Relaxed structures: SnSiTe

In SnSiTe, one Te atom in 8 was replaced by P, Se or Br. All runs used one cell of 24 atoms, in which the atoms and the lattice relaxed.

SnSiTe (P4/nmm), relaxed in r2SCAN+rVV10:
{"group": "P4/nmm", "origin": 2, "cell": {"a": 3.733, "c": 10.765}, "sites": [["Si", "2a", 0.25, 0.75, 0], ["Sn", "2c", 0.25, 0.25, 0.2249], ["Te", "2c", 0.25, 0.25, 0.6396]]}

P substituting for Te in SnSiTe (P4/nmm), 1 in 8, relaxed in r2SCAN+rVV10:
{"group": "I4mm", "cell": {"a": 7.39, "c": 21.506}, "sites": [["P", "2a", 0, 0, 0.3344], ["Si", "8d", 0, 0.2496, 0.9971], ["Si", "8d", 0, 0.2512, 0.5019], ["Sn", "2a", 0, 0, 0.1113], ["Sn", "2a", 0, 0, 0.615], ["Sn", "4b", 0, 0.5, 0.1116], ["Sn", "8c", 0.2382, 0.2382, 0.3845], ["Te", "2a", 0, 0, 0.8213], ["Te", "4b", 0, 0.5, 0.3158], ["Te", "8c", 0.2482, 0.2482, 0.1823]]}

P substituting for Te in SnSiTe (P4/nmm), 1 in 8, relaxed in rVV10:
{"group": "I4mm", "cell": {"a": 7.503, "c": 22.128}, "sites": [["P", "2a", 0, 0, 0.3332], ["Si", "8d", 0, 0.2501, 0.9967], ["Si", "8d", 0, 0.2521, 0.5021], ["Sn", "2a", 0, 0, 0.112], ["Sn", "2a", 0, 0, 0.6151], ["Sn", "4b", 0, 0.5, 0.1119], ["Sn", "8c", 0.2378, 0.2378, 0.3843], ["Te", "2a", 0, 0, 0.8179], ["Te", "4b", 0, 0.5, 0.3128], ["Te", "8c", 0.2479, 0.2479, 0.185]]}

Se substituting for Te in SnSiTe (P4/nmm), 1 in 8, relaxed in r2SCAN+rVV10:
{"group": "I4mm", "cell": {"a": 7.429, "c": 21.483}, "sites": [["Se", "2a", 0, 0, 0.3295], ["Si", "8d", 0, 0.2505, 0], ["Si", "8d", 0, 0.251, 0.4994], ["Sn", "2a", 0, 0, 0.1124], ["Sn", "2a", 0, 0, 0.6126], ["Sn", "4b", 0, 0.5, 0.1123], ["Sn", "8c", 0.2461, 0.2461, 0.3854], ["Te", "2a", 0, 0, 0.821], ["Te", "4b", 0, 0.5, 0.3177], ["Te", "8c", 0.2496, 0.2496, 0.1813]]}

Se substituting for Te in SnSiTe (P4/nmm), 1 in 8, relaxed in rVV10:
{"group": "I4mm", "cell": {"a": 7.568, "c": 21.995}, "sites": [["Se", "2a", 0, 0, 0.3267], ["Si", "8d", 0, 0.2504, 0], ["Si", "8d", 0, 0.2511, 0.4995], ["Sn", "2a", 0, 0, 0.1131], ["Sn", "2a", 0, 0, 0.6138], ["Sn", "4b", 0, 0.5, 0.1131], ["Sn", "8c", 0.2451, 0.2451, 0.3847], ["Te", "2a", 0, 0, 0.8183], ["Te", "4b", 0, 0.5, 0.3147], ["Te", "8c", 0.2493, 0.2493, 0.184]]}

Br substituting for Te in SnSiTe (P4/nmm), 1 in 8, relaxed in r2SCAN+rVV10:
{"group": "I4mm", "cell": {"a": 7.476, "c": 21.445}, "sites": [["Br", "2a", 0, 0, 0.318], ["Si", "8d", 0, 0.2431, 0.4982], ["Si", "8d", 0, 0.2467, 0.001], ["Sn", "2a", 0, 0, 0.1122], ["Sn", "2a", 0, 0, 0.6131], ["Sn", "4b", 0, 0.5, 0.112], ["Sn", "8c", 0.2455, 0.2455, 0.8886], ["Te", "2a", 0, 0, 0.8203], ["Te", "4b", 0, 0.5, 0.3202], ["Te", "8c", 0.2499, 0.2499, 0.1802]]}

Br substituting for Te in SnSiTe (P4/nmm), 1 in 8, relaxed in rVV10:
{"group": "I4mm", "cell": {"a": 7.614, "c": 21.948}, "sites": [["Br", "2a", 0, 0, 0.3157], ["Si", "8d", 0, 0.2456, 0.4985], ["Si", "8d", 0, 0.248, 0.0007], ["Sn", "2a", 0, 0, 0.1124], ["Sn", "2a", 0, 0, 0.6137], ["Sn", "4b", 0, 0.5, 0.1134], ["Sn", "8c", 0.2457, 0.2457, 0.8872], ["Te", "2a", 0, 0, 0.8176], ["Te", "4b", 0, 0.5, 0.3175], ["Te", "8c", 0.25, 0.25, 0.1833]]}
